Relaxed structures: RuPdZnGa

In RuPdZnGa, every Zn atom was replaced by Al, Cu or In. Each began in the structure of RuPdZnGa, and the atoms and the lattice relaxed within its symmetry.

RuPdZnGa (Pmmm), relaxed in PBEsol (our DFT code):
{"group": "Pmmm", "cell": {"a": 3.094, "b": 4.131, "c": 4.231}, "sites": [["Ga", "1f", 0.5, 0.5, 0], ["Pd", "1g", 0, 0.5, 0.5], ["Ru", "1a", 0, 0, 0], ["Zn", "1d", 0.5, 0, 0.5]]}

RuPdZnGa (Pmmm), relaxed in BEEF-vdW (VASP):
{"group": "Pmmm", "cell": {"a": 3.155, "b": 4.203, "c": 4.329}, "sites": [["Ga", "1f", 0.5, 0.5, 0], ["Pd", "1g", 0, 0.5, 0.5], ["Ru", "1a", 0, 0, 0], ["Zn", "1d", 0.5, 0, 0.5]]}

RuPdZnGa (Pmmm), relaxed in TPSS (VASP):
{"group": "Pmmm", "cell": {"a": 3.114, "b": 4.151, "c": 4.254}, "sites": [["Ga", "1f", 0.5, 0.5, 0], ["Pd", "1g", 0, 0.5, 0.5], ["Ru", "1a", 0, 0, 0], ["Zn", "1d", 0.5, 0, 0.5]]}

RuPdAlGa (Pmmm), relaxed in TPSS (VASP):
{"group": "Pmmm", "cell": {"a": 3.085, "b": 4.213, "c": 4.239}, "sites": [["Al", "1d", 0.5, 0, 0.5], ["Ga", "1f", 0.5, 0.5, 0], ["Pd", "1g", 0, 0.5, 0.5], ["Ru", "1a", 0, 0, 0]]}

RuPdCuGa (Pmmm), relaxed in PBEsol (our DFT code):
{"group": "Pmmm", "cell": {"a": 3.022, "b": 4.143, "c": 4.208}, "sites": [["Cu", "1d", 0.5, 0, 0.5], ["Ga", "1f", 0.5, 0.5, 0], ["Pd", "1g", 0, 0.5, 0.5], ["Ru", "1a", 0, 0, 0]]}

RuPdCuGa (Pmmm), relaxed in TPSS (VASP):
{"group": "Pmmm", "cell": {"a": 3.038, "b": 4.167, "c": 4.235}, "sites": [["Cu", "1d", 0.5, 0, 0.5], ["Ga", "1f", 0.5, 0.5, 0], ["Pd", "1g", 0, 0.5, 0.5], ["Ru", "1a", 0, 0, 0]]}

RuPdInGa (Pmmm), relaxed in PBEsol (our DFT code):
{"group": "Pmmm", "cell": {"a": 3.174, "b": 4.324, "c": 4.438}, "sites": [["Ga", "1f", 0.5, 0.5, 0], ["In", "1d", 0.5, 0, 0.5], ["Pd", "1g", 0, 0.5, 0.5], ["Ru", "1a", 0, 0, 0]]}

RuPdInGa (Pmmm), relaxed in BEEF-vdW (VASP):
{"group": "Pmmm", "cell": {"a": 3.232, "b": 4.414, "c": 4.538}, "sites": [["Ga", "1f", 0.5, 0.5, 0], ["In", "1d", 0.5, 0, 0.5], ["Pd", "1g", 0, 0.5, 0.5], ["Ru", "1a", 0, 0, 0]]}

RuPdInGa (Pmmm), relaxed in TPSS (VASP):
{"group": "Pmmm", "cell": {"a": 3.193, "b": 4.352, "c": 4.464}, "sites": [["Ga", "1f", 0.5, 0.5, 0], ["In", "1d", 0.5, 0, 0.5], ["Pd", "1g", 0, 0.5, 0.5], ["Ru", "1a", 0, 0, 0]]}

RuPdAlGa (Pmmm), held on the lattice of RuPdZnGa, relaxed in r2SCAN (our DFT code):
{"group": "Pmmm", "cell": {"a": 3.112, "b": 4.139, "c": 4.251}, "sites": [["Al", "1d", 0.5, 0, 0.5], ["Ga", "1f", 0.5, 0.5, 0], ["Pd", "1g", 0, 0.5, 0.5], ["Ru", "1a", 0, 0, 0]]}

RuPdAlGa (Pmmm), held on the lattice of RuPdZnGa, relaxed in PBEsol (our DFT code):
{"group": "Pmmm", "cell": {"a": 3.094, "b": 4.131, "c": 4.231}, "sites": [["Al", "1d", 0.5, 0, 0.5], ["Ga", "1f", 0.5, 0.5, 0], ["Pd", "1g", 0, 0.5, 0.5], ["Ru", "1a", 0, 0, 0]]}

RuPdAlGa (Pmmm), held on the lattice of RuPdZnGa, relaxed in TPSS (VASP):
{"group": "Pmmm", "cell": {"a": 3.114, "b": 4.151, "c": 4.254}, "sites": [["Al", "1d", 0.5, 0, 0.5], ["Ga", "1f", 0.5, 0.5, 0], ["Pd", "1g", 0, 0.5, 0.5], ["Ru", "1a", 0, 0, 0]]}
